Relaxed structures: C14H10N4S4

A uniaxial stress strained C14H10N4S4 along [001]. Positive strain is tensile. The atoms and the rest of the lattice relaxed, so that the only stress is the imposed one.

C14H10N4S4 (C2/m), relaxed in r2SCAN+D3(BJ):
{"group": "C2/m", "cell": {"a": 27.412, "b": 3.254, "c": 7.934, "beta": 100.24}, "sites": [["C", "4i", 0.0175, 0, 0.0801], ["C", "4i", 0.1043, 0.5, 0.536], ["C", "4i", 0.1175, 0.5, 0.7109], ["C", "4i", 0.168, 0.5, 0.7848], ["C", "4i", 0.183, 0.5, 0.9646], ["C", "4i", 0.1886, 0.5, 0.5041], ["C", "4i", 0.204, 0.5, 0.6777], ["H", "4i", 0.0663, 0.5, 0.4689], ["H", "4i", 0.089, 0.5, 0.7892], ["H", "4i", 0.1284, 0.5, 0.307], ["H", "4i", 0.2132, 0.5, 0.4118], ["H", "4i", 0.243, 0.5, 0.7325], ["N", "4i", 0.1397, 0.5, 0.437], ["N", "4i", 0.1956, 0.5, 0.1119], ["S", "4i", 0.0025, 0, 0.7303], ["S", "4i", 0.0793, 0, 0.0779]]}

C14H10N4S4 (C2/m), relaxed in rVV10:
{"group": "C2/m", "cell": {"a": 27.559, "b": 3.276, "c": 7.981, "beta": 100.4}, "sites": [["C", "4i", 0.0176, 0.5, 0.0798], ["C", "4i", 0.1044, 0, 0.5368], ["C", "4i", 0.118, 0, 0.7117], ["C", "4i", 0.1687, 0, 0.7856], ["C", "4i", 0.1838, 0, 0.9653], ["C", "4i", 0.1889, 0, 0.5039], ["C", "4i", 0.2045, 0, 0.6776], ["H", "4i", 0.0663, 0, 0.4703], ["H", "4i", 0.0897, 0, 0.7904], ["H", "4i", 0.1281, 0, 0.3064], ["H", "4i", 0.2133, 0, 0.4111], ["H", "4i", 0.2436, 0, 0.7321], ["N", "4i", 0.1397, 0, 0.4368], ["N", "4i", 0.1964, 0, 0.1132], ["S", "4i", 0.0022, 0.5, 0.7294], ["S", "4i", 0.0796, 0.5, 0.0776]]}

C14H10N4S4 (C2/m), -1.2% uniaxial strain along [001], relaxed in r2SCAN+D3(BJ):
{"group": "C2/m", "cell": {"a": 27.591, "b": 3.247, "c": 7.842, "beta": 99.89}, "sites": [["C", "4i", 0.0173, 0, 0.0807], ["C", "4i", 0.1058, 0.5, 0.5309], ["C", "4i", 0.1175, 0.5, 0.7079], ["C", "4i", 0.1674, 0.5, 0.7859], ["C", "4i", 0.1813, 0.5, 0.9675], ["C", "4i", 0.1902, 0.5, 0.5053], ["C", "4i", 0.2041, 0.5, 0.681], ["H", "4i", 0.0684, 0.5, 0.4605], ["H", "4i", 0.0886, 0.5, 0.7847], ["H", "4i", 0.1318, 0.5, 0.3025], ["H", "4i", 0.2153, 0.5, 0.4142], ["H", "4i", 0.2426, 0.5, 0.7388], ["N", "4i", 0.1419, 0.5, 0.4341], ["N", "4i", 0.1939, 0.5, 0.1164], ["S", "4i", 0.0025, 0, 0.7272], ["S", "4i", 0.0787, 0, 0.0773]]}

C14H10N4S4 (C2/m), -1.2% uniaxial strain along [001], relaxed in rVV10:
{"group": "C2/m", "cell": {"a": 27.766, "b": 3.267, "c": 7.883, "beta": 100.08}, "sites": [["C", "4i", 0.0174, 0, 0.0804], ["C", "4i", 0.106, 0.5, 0.5316], ["C", "4i", 0.118, 0.5, 0.7087], ["C", "4i", 0.168, 0.5, 0.7874], ["C", "4i", 0.1819, 0.5, 0.9691], ["C", "4i", 0.1906, 0.5, 0.5061], ["C", "4i", 0.2046, 0.5, 0.6821], ["H", "4i", 0.0686, 0.5, 0.4613], ["H", "4i", 0.0891, 0.5, 0.7855], ["H", "4i", 0.132, 0.5, 0.3021], ["H", "4i", 0.2157, 0.5, 0.4149], ["H", "4i", 0.2432, 0.5, 0.7401], ["N", "4i", 0.1422, 0.5, 0.4342], ["N", "4i", 0.1944, 0.5, 0.1186], ["S", "4i", 0.0021, 0, 0.726], ["S", "4i", 0.0789, 0, 0.0769]]}

C14H10N4S4 (C2/m), -2.4% uniaxial strain along [001], relaxed in r2SCAN+D3(BJ):
{"group": "C2/m", "cell": {"a": 27.729, "b": 3.245, "c": 7.747, "beta": 99.56}, "sites": [["C", "4i", 0.0172, 0, 0.0813], ["C", "4i", 0.1065, 0.5, 0.5269], ["C", "4i", 0.1174, 0.5, 0.7059], ["C", "4i", 0.1667, 0.5, 0.7863], ["C", "4i", 0.1803, 0.5, 0.9696], ["C", "4i", 0.1908, 0.5, 0.5044], ["C", "4i", 0.2038, 0.5, 0.6821], ["H", "4i", 0.0696, 0.5, 0.4545], ["H", "4i", 0.0882, 0.5, 0.7825], ["H", "4i", 0.1337, 0.5, 0.2977], ["H", "4i", 0.2162, 0.5, 0.4135], ["H", "4i", 0.2419, 0.5, 0.7419], ["N", "4i", 0.143, 0.5, 0.4308], ["N", "4i", 0.1936, 0.5, 0.1195], ["S", "4i", 0.0025, 0, 0.7239], ["S", "4i", 0.0782, 0, 0.0765]]}

C14H10N4S4 (C2/m), -2.4% uniaxial strain along [001], relaxed in rVV10:
{"group": "C2/m", "cell": {"a": 27.908, "b": 3.266, "c": 7.788, "beta": 99.75}, "sites": [["C", "4i", 0.0173, 0.5, 0.0809], ["C", "4i", 0.1068, 0, 0.5276], ["C", "4i", 0.1179, 0, 0.7068], ["C", "4i", 0.1674, 0, 0.7875], ["C", "4i", 0.181, 0, 0.9709], ["C", "4i", 0.1912, 0, 0.5049], ["C", "4i", 0.2044, 0, 0.6829], ["H", "4i", 0.0698, 0, 0.4554], ["H", "4i", 0.0888, 0, 0.7834], ["H", "4i", 0.1338, 0, 0.2972], ["H", "4i", 0.2166, 0, 0.4138], ["H", "4i", 0.2425, 0, 0.7428], ["N", "4i", 0.1432, 0, 0.4308], ["N", "4i", 0.1942, 0, 0.1216], ["S", "4i", 0.002, 0.5, 0.7227], ["S", "4i", 0.0784, 0.5, 0.0759]]}

C14H10N4S4 (C2/m), -3.6% uniaxial strain along [001], relaxed in r2SCAN+D3(BJ):
{"group": "C2/m", "cell": {"a": 27.837, "b": 3.247, "c": 7.652, "beta": 99.17}, "sites": [["C", "4i", 0.0171, 0, 0.0818], ["C", "4i", 0.1068, 0.5, 0.5233], ["C", "4i", 0.117, 0.5, 0.7044], ["C", "4i", 0.166, 0.5, 0.786], ["C", "4i", 0.1796, 0.5, 0.9708], ["C", "4i", 0.1909, 0.5, 0.5021], ["C", "4i", 0.2034, 0.5, 0.6817], ["H", "4i", 0.0702, 0.5, 0.4495], ["H", "4i", 0.0877, 0.5, 0.7814], ["H", "4i", 0.1347, 0.5, 0.2926], ["H", "4i", 0.2166, 0.5, 0.4108], ["H", "4i", 0.2411, 0.5, 0.743], ["N", "4i", 0.1435, 0.5, 0.4272], ["N", "4i", 0.1941, 0.5, 0.1214], ["S", "4i", 0.0025, 0, 0.7206], ["S", "4i", 0.0778, 0, 0.0755]]}

C14H10N4S4 (C2/m), -3.6% uniaxial strain along [001], relaxed in rVV10:
{"group": "C2/m", "cell": {"a": 28.053, "b": 3.267, "c": 7.692, "beta": 99.37}, "sites": [["C", "4i", 0.0172, 0, 0.0814], ["C", "4i", 0.1071, 0.5, 0.5241], ["C", "4i", 0.1178, 0.5, 0.7053], ["C", "4i", 0.1668, 0.5, 0.787], ["C", "4i", 0.1805, 0.5, 0.9718], ["C", "4i", 0.1912, 0.5, 0.502], ["C", "4i", 0.2039, 0.5, 0.6819], ["H", "4i", 0.0705, 0.5, 0.4508], ["H", "4i", 0.0886, 0.5, 0.7826], ["H", "4i", 0.1347, 0.5, 0.2918], ["H", "4i", 0.2167, 0.5, 0.4103], ["H", "4i", 0.2417, 0.5, 0.743], ["N", "4i", 0.1437, 0.5, 0.4269], ["N", "4i", 0.195, 0.5, 0.1231], ["S", "4i", 0.002, 0, 0.7194], ["S", "4i", 0.0779, 0, 0.0747]]}

C14H10N4S4 (C2/m), -3.6% uniaxial strain along [001], other dimensions held, relaxed in r2SCAN+D3(BJ):
{"group": "C2/m", "cell": {"a": 27.372, "b": 3.255, "c": 7.651, "beta": 99.89}, "sites": [["C", "4i", 0.0176, 0, 0.0823], ["C", "4i", 0.106, 0.5, 0.5236], ["C", "4i", 0.1167, 0.5, 0.7051], ["C", "4i", 0.1666, 0.5, 0.7878], ["C", "4i", 0.1804, 0.5, 0.9732], ["C", "4i", 0.1915, 0.5, 0.5046], ["C", "4i", 0.2045, 0.5, 0.6847], ["H", "4i", 0.0687, 0.5, 0.4487], ["H", "4i", 0.087, 0.5, 0.7815], ["H", "4i", 0.134, 0.5, 0.2935], ["H", "4i", 0.2175, 0.5, 0.4139], ["H", "4i", 0.243, 0.5, 0.747], ["N", "4i", 0.1432, 0.5, 0.4286], ["N", "4i", 0.1947, 0.5, 0.1247], ["S", "4i", 0.0023, 0, 0.7207], ["S", "4i", 0.0792, 0, 0.0768]]}

C14H10N4S4 (C2/m), -3.6% uniaxial strain along [001], other dimensions held, relaxed in rVV10:
{"group": "C2/m", "cell": {"a": 27.527, "b": 3.274, "c": 7.692, "beta": 100.01}, "sites": [["C", "4i", 0.0176, 0.5, 0.082], ["C", "4i", 0.1059, 0, 0.5248], ["C", "4i", 0.117, 0, 0.7064], ["C", "4i", 0.1671, 0, 0.7888], ["C", "4i", 0.1811, 0, 0.9742], ["C", "4i", 0.1916, 0, 0.5044], ["C", "4i", 0.2048, 0, 0.6846], ["H", "4i", 0.0685, 0, 0.4508], ["H", "4i", 0.0875, 0, 0.7834], ["H", "4i", 0.1334, 0, 0.293], ["H", "4i", 0.2174, 0, 0.413], ["H", "4i", 0.2434, 0, 0.7465], ["N", "4i", 0.143, 0, 0.4285], ["N", "4i", 0.1956, 0, 0.1262], ["S", "4i", 0.002, 0.5, 0.7195], ["S", "4i", 0.0795, 0.5, 0.0766]]}
